Tetragonal SnAl4 from first principles

SnAl4 was modelled from InAl4 (Fmmm; itself made from Al by substitution) by replacing In by Sn.

How was it computed?
Structure relaxed by PBE in the program VASP. Relaxed separately: the machine-learned potential MACE-MPA-0.

Computing times, on virtual CPUs of a shared server
Method | k-points | One run
PBE (VASP) | 12×12×12 | 85 s on 1 CPU
r2SCAN (VASP) | 12×12×12 | 2.6 min on 2 CPUs
MACE-MPA-0 | n/a | under 1 s on 1 CPU
One run is the wall time to compute the 5-atom cell from scratch, at fixed geometry with those k-points, plus any analysis of its bands, orbitals and charges, which differs between methods.

A machine-learned potential finds that this structure, once disturbed, distorts and gains at least 37 meV per atom. The density of states is a broadened average over interpolated bands, and can be 20% or more from the value at the Fermi level itself.

What does the calculation predict?
Property | PBE | MACE-MPA-0
Formation energy (eV/atom) | 0.101 | 0.103
Volume per atom (Å³) | 19.08 | 18.70
Bulk modulus (GPa) | n/a | 59
Density of states at E_F (states/eV per atom) | 0.39 | n/a

It has no band gap in PBE. With 17×17×17 k-points in place of 12×12×12, PBE gives a density of states at E_F of 0.44 states/eV per atom.

What is known of its stability?
At 0 K, MACE-MPA-0 finds a vibration that is very soft or unstable. In PBE it is unstable against its elements.

Where are the atoms?
The crystal is tetragonal (I4/mmm). Its primitive cell in POSCAR format:
SnAl4
1.0
2.1057 -2.1057 0
-2.1057 -2.1057 0
0 -2.1057 -10.7599
Al Sn
4 1
Direct
0.7048 0.7048 0.5904
0.2952 0.2952 0.4096
0.885 0.885 0.23
0.115 0.115 0.77
0.5 0.5 0